YZrPt6 (P4/mmm)

This crystal was derived from YTiPt6 (P4/mmm) by replacing Ti by Zr.

We optimised the atoms and lattice with plane-wave r2SCAN in our DFT code, keeping the symmetry. For comparison we relaxed it with the hybrid HSE06 (our DFT code), PBEsol (our DFT code) and the machine-learned potential MACE-MPA-0.

Computing times, on virtual CPUs of a shared AMD EPYC server
Method | k-points | One run
r2SCAN (our DFT code) | 9×9×5 | 50 s on 1 CPU
r2SCAN (VASP) | 9×9×5 | not given
PBEsol (our DFT code) | 9×9×5 | 39 s on 1 CPU
MGGAC (VASP) | 9×9×5 | not given
SCAN (VASP) | 9×9×5 | not given
HSE06 (our DFT code) | 7×7×4 | 56 s on 4 CPUs
HISS (our DFT code) | 7×7×4 | 61 s on 4 CPUs
MACE-MPA-0 | n/a | under 1 s on 1 CPU
One run is the wall time to compute the 8-atom cell from scratch, at fixed geometry with those k-points, plus any analysis of its bands, orbitals and charges, which differs between methods.

HSE06 tends to make a metal's bands too wide and its moments too large, so a GGA is often nearer to measurement. The density of states is a broadened average over interpolated bands, and can be 20% or more from the value at the Fermi level itself. The k-mesh alone can make changes of about 3% in the density of states, so its trend here is hardly resolved.

The crystal is tetragonal (P4/mmm). Its primitive cell in extended XYZ format, in Å:
8
Lattice="2.8707 0 2.8707 2.8707 0 -2.8707 0 8.1115 0" pbc="T T T"
Zr 0 4.056 0
Y 0 0 0
Pt 2.871 0 0
Pt 2.871 4.056 0
Pt 1.435 2.098 -1.435
Pt 1.435 6.013 -1.435
Pt 1.435 2.098 1.435
Pt 1.435 6.013 1.435

At 0 K, PBEsol finds no imaginary vibration at the zone centre.

Formation energy (eV/atom): r2SCAN gives −1.110, HSE06 gives −1.215, PBEsol gives −1.046, MACE-MPA-0 gives −1.034
Volume per atom (Å³): r2SCAN gives 16.71, HSE06 gives 16.55, PBEsol gives 16.35, MACE-MPA-0 gives 17.17
Bulk modulus (GPa): PBEsol gives 220, MACE-MPA-0 gives 210
Density of states at E_F (states/eV per atom): r2SCAN gives 0.43, HSE06 gives 0.34, PBEsol gives 0.46
Shear modulus (GPa): PBEsol gives 99, MACE-MPA-0 gives 88
Debye temperature from elasticity (K): PBEsol gives 316, MACE-MPA-0 gives 300
Highest phonon at Γ (cm⁻¹): PBEsol gives 217, MACE-MPA-0 gives 205

It has no band gap in r2SCAN, and the states at the Fermi level are mainly Pt d. It has none in HSE06 or HISS either.